Relaxed structures: YScAlN3

Hydrostatic pressure was applied to YScAlN3. The atoms and the lattice relaxed at each pressure.

YScAlN3 (P2/c), relaxed in PBEsol (VASP):
{"group": "P2/c", "cell": {"a": 7.753, "b": 6.338, "c": 5.529, "beta": 90.45}, "sites": [["Al", "4g", 0.3422, 0.1199, 0.5947], ["N", "2f", 0.5, 0.1034, 0.25], ["N", "2f", 0.5, 0.3593, 0.75], ["N", "4g", 0.1856, 0.3718, 0.4214], ["N", "4g", 0.1893, 0.1185, 0.917], ["Sc", "4g", 0.3453, 0.3674, 0.0849], ["Y", "2e", 0, 0.1246, 0.25], ["Y", "2e", 0, 0.3737, 0.75]]}

YScAlN3 (P2/c), at 5 GPa, relaxed in PBEsol (VASP):
{"group": "P2/c", "cell": {"a": 7.694, "b": 6.287, "c": 5.483, "beta": 90.43}, "sites": [["Al", "4g", 0.3421, 0.1204, 0.5928], ["N", "2f", 0.5, 0.1034, 0.25], ["N", "2f", 0.5, 0.3593, 0.75], ["N", "4g", 0.1864, 0.3712, 0.4217], ["N", "4g", 0.1898, 0.1185, 0.9164], ["Sc", "4g", 0.3457, 0.3674, 0.0851], ["Y", "2e", 0, 0.1245, 0.25], ["Y", "2e", 0, 0.3736, 0.75]]}

YScAlN3 (P2/c), at 10 GPa, relaxed in PBEsol (VASP):
{"group": "P2/c", "cell": {"a": 7.641, "b": 6.241, "c": 5.441, "beta": 90.4}, "sites": [["Al", "4g", 0.3421, 0.1208, 0.5913], ["N", "2f", 0.5, 0.1034, 0.25], ["N", "2f", 0.5, 0.3592, 0.75], ["N", "4g", 0.1871, 0.3709, 0.422], ["N", "4g", 0.1902, 0.1184, 0.916], ["Sc", "4g", 0.3461, 0.3674, 0.0853], ["Y", "2e", 0, 0.1245, 0.25], ["Y", "2e", 0, 0.3736, 0.75]]}

YScAlN3 (P2/c), at 15 GPa, relaxed in PBEsol (VASP):
{"group": "P2/c", "cell": {"a": 7.593, "b": 6.199, "c": 5.403, "beta": 90.38}, "sites": [["Al", "4g", 0.3422, 0.1211, 0.5902], ["N", "2f", 0.5, 0.1033, 0.25], ["N", "2f", 0.5, 0.3591, 0.75], ["N", "4g", 0.1877, 0.3706, 0.4222], ["N", "4g", 0.1906, 0.1183, 0.9156], ["Sc", "4g", 0.3464, 0.3675, 0.0854], ["Y", "2e", 0, 0.1245, 0.25], ["Y", "2e", 0, 0.3735, 0.75]]}
